Crystal record: Hf2GeSiTe8 (Pmmm)

Hf2GeSiTe8 was built from Sn2GeSiO8 (Pmmm; itself made from SnO2 by substitution) by replacing O by Te, then replacing Sn by Hf.

How was it computed?
Structure relaxed by r2SCAN in the program VASP. Relaxed separately: PBE (VASP) and the machine-learned potential PET-OMAD-S.

Computing times, on virtual CPUs of a shared server
Method | k-points | One run
r2SCAN (VASP) | 8×4×4 | not given
r2SCAN (GPAW) | 8×4×4 | 4.7 min on 8 CPUs
PBE (VASP) | 8×4×4 | not given
r2SCAN+rVV10 (VASP) | 8×4×4 | not given
PET-OMAD-S | n/a | under 1 s on 1 CPU
One run is the wall time to compute the 12-atom cell from scratch, at fixed geometry with those k-points, plus any analysis of its bands, orbitals and charges, which differs between methods.

A machine-learned potential finds that this structure, once disturbed, distorts and gains at least 89 meV per atom. The density of states is a broadened average over interpolated bands, and can be 20% or more from the value at the Fermi level itself.

Where are the atoms?
Orthorhombic, Pmmm (No. 47), with a = 4.144 Å, b = 9.505 Å, c = 9.518 Å
Te 2p (1/2, 0.289, 1/2), 2q (0, 0, 0.306), 2o (1/2, 0.200, 0), 2r (0, 1/2, 0.199)
Si 1d (1/2, 0, 1/2)
Ge 1g (0, 1/2, 1/2)
Hf 1a (0, 0, 0), 1f (1/2, 1/2, 0)

What is known of its stability?
At 0 K, PET-OMAD-S finds it unstable, with imaginary vibration at the zone centre (down to 56i cm⁻¹).

What does the calculation predict?
Formation energy (eV/atom): r2SCAN gives −0.265, PBE gives −0.201, PET-OMAD-S gives −0.187
Volume per atom (Å³): r2SCAN gives 31.24, PBE gives 31.67, PET-OMAD-S gives 30.20
Density of states within 0.4 eV of E_F (states/eV per atom): r2SCAN gives 0.54, PBE gives 0.62

It has no band gap in r2SCAN, and the states at the Fermi level are mainly Te p.